Relaxed structures: GeSi9

In GeSi9, one Si atom in 36 (site 5 of 9) was replaced by Mg, P or Ga. All runs used one cell of 40 atoms, in which the atoms and the lattice relaxed.

Mg substituting for Si (site 5 of 9) in GeSi9 (R3m), 1 in 36, spin-polarized, relaxed in PBEsol (VASP):
{"group": "R3m", "cell": {"a": 7.711, "c": 47.793}, "sites": [["Ge", "3a", 0, 0, 0.5001], ["Ge", "9b", 0.0153, 0.5076, 0.5027], ["Mg", "3a", 0, 0, 0.1454], ["Si", "3a", 0, 0, 0.0931], ["Si", "3a", 0, 0, 0.2985], ["Si", "3a", 0, 0, 0.3474], ["Si", "3a", 0, 0, 0.5504], ["Si", "3a", 0, 0, 0.7005], ["Si", "3a", 0, 0, 0.7499], ["Si", "3a", 0, 0, 0.9038], ["Si", "3a", 0, 0, 0.9526], ["Si", "9b", 0.0003, 0.5002, 0.0993], ["Si", "9b", 0.0012, 0.5006, 0.3505], ["Si", "9b", 0.0023, 0.5012, 0.3011], ["Si", "9b", 0.0053, 0.5026, 0.5524], ["Si", "9b", 0.1667, 0.3334, 0.4823], ["Si", "9b", 0.1678, 0.3356, 0.2342], ["Si", "9b", 0.168, 0.3359, 0.2836], ["Si", "9b", 0.1691, 0.3381, 0.0814], ["Si", "9b", 0.17, 0.3399, 0.0321]]}

P substituting for Si (site 5 of 9) in GeSi9 (R3m), 1 in 36, relaxed in PBEsol (VASP):
{"group": "R3m", "cell": {"a": 7.718, "c": 47.003}, "sites": [["Ge", "3a", 0, 0, 0.5003], ["Ge", "9b", 0.005, 0.5025, 0.4999], ["P", "3a", 0, 0, 0.1494], ["Si", "3a", 0, 0, 0.1002], ["Si", "3a", 0, 0, 0.3007], ["Si", "3a", 0, 0, 0.3509], ["Si", "3a", 0, 0, 0.5512], ["Si", "3a", 0, 0, 0.6994], ["Si", "3a", 0, 0, 0.7493], ["Si", "3a", 0, 0, 0.8995], ["Si", "3a", 0, 0, 0.9499], ["Si", "9b", 0.0008, 0.5004, 0.9507], ["Si", "9b", 0.0008, 0.5004, 0.75], ["Si", "9b", 0.0022, 0.5011, 0.6999], ["Si", "9b", 0.0039, 0.5019, 0.1485], ["Si", "9b", 0.1667, 0.3334, 0.2341], ["Si", "9b", 0.1669, 0.3337, 0.4323], ["Si", "9b", 0.1669, 0.3337, 0.6833], ["Si", "9b", 0.1671, 0.3342, 0.6333], ["Si", "9b", 0.168, 0.3359, 0.8843]]}

Ga substituting for Si (site 5 of 9) in GeSi9 (R3m), 1 in 36, spin-polarized, relaxed in PBEsol (VASP):
{"group": "R3m", "cell": {"a": 7.715, "c": 47.409}, "sites": [["Ga", "3a", 0, 0, 0.8521], ["Ge", "3a", 0, 0, 0.5], ["Ge", "9b", 0.1673, 0.3346, 0.8325], ["Si", "3a", 0, 0, 0.0488], ["Si", "3a", 0, 0, 0.0983], ["Si", "3a", 0, 0, 0.2502], ["Si", "3a", 0, 0, 0.2999], ["Si", "3a", 0, 0, 0.4494], ["Si", "3a", 0, 0, 0.6509], ["Si", "3a", 0, 0, 0.7004], ["Si", "3a", 0, 0, 0.902], ["Si", "9b", 0.0005, 0.5003, 0.0994], ["Si", "9b", 0.0008, 0.5004, 0.2509], ["Si", "9b", 0.0009, 0.5005, 0.0497], ["Si", "9b", 0.0018, 0.5009, 0.8508], ["Si", "9b", 0.0023, 0.5012, 0.3005], ["Si", "9b", 0.1668, 0.3337, 0.2338], ["Si", "9b", 0.1669, 0.3339, 0.9832], ["Si", "9b", 0.1671, 0.3343, 0.0329], ["Si", "9b", 0.1679, 0.3357, 0.7822]]}
